Orthorhombic NbMoGe2Si2 from first principles

This crystal was built from TaMoGe2Si2 (Amm2; itself made from MoSi2 by substitution) by replacing Ta by Nb.

Method
The geometry is from r2SCAN (our DFT code, 500 eV cutoff) under symmetry constraints. Values from the hybrid HSE06 (our DFT code), PBEsol (our DFT code) and the machine-learned potential SevenNet-l3i5 follow a separate relaxation.

Computing times, on virtual CPUs of a shared Intel Xeon server
Method | k-points | One run
r2SCAN (our DFT code) | 8×9×9 | 2.8 min on 1 CPU
PBEsol (our DFT code) | 8×9×9 | 96 s on 1 CPU
r2SCAN+SOC (our DFT code) | 8×9×9 | 3.2 min on 2 CPUs
HSE03 (our DFT code) | 7×7×7 | 2 min on 4 CPUs
HSE06 (our DFT code) | 7×7×7 | 2.1 min on 4 CPUs
SevenNet-l3i5 | n/a | under 1 s on 1 CPU
One run is the wall time to compute the 6-atom cell from scratch, at fixed geometry with those k-points, plus any analysis of its bands, orbitals and charges, which differs between methods.

HSE06 tends to make a metal's bands too wide and its moments too large, so a GGA is often nearer to measurement. The density of states is a broadened average over interpolated bands, and can be 20% or more from the value at the Fermi level itself.

Structure
{"space_group": "Amm2 (No. 38)", "abc_angstrom": [4.663, 4.669, 8.162], "angles": [90, 90, 90], "sites": [["Si", "2a", 0, 0, 0.3352], ["Si", "2b", 0.5, 0, 0.1644], ["Ge", "2a", 0, 0, 0.6639], ["Ge", "2b", 0.5, 0, 0.8358], ["Mo", "2a", 0, 0, 0.0033], ["Nb", "2b", 0.5, 0, 0.4975]]}

Properties
Property | r2SCAN | HSE06 | PBEsol | SevenNet-l3i5
Formation energy (eV/atom) | −0.275 | −0.349 | −0.418 | −0.284
Volume per atom (Å³) | 14.81 | 14.64 | 14.62 | 14.92
Bulk modulus (GPa) | n/a | n/a | 183 | 178
Density of states at E_F (states/eV per atom) | 0.29 | 0.24 | 0.30 | n/a
Shear modulus (GPa) | n/a | n/a | 146 | 84
Debye temperature from elasticity (K) | n/a | n/a | 596 | 461

It has no band gap in r2SCAN, and the states at the Fermi level are mainly Mo d and Nb d. It has none in HSE03 or HSE06 either. TM in the program VASP has no result, as its relaxation didn't settle in 14 steps.

Stability
At 0 K, r2SCAN finds no imaginary vibration at the zone centre.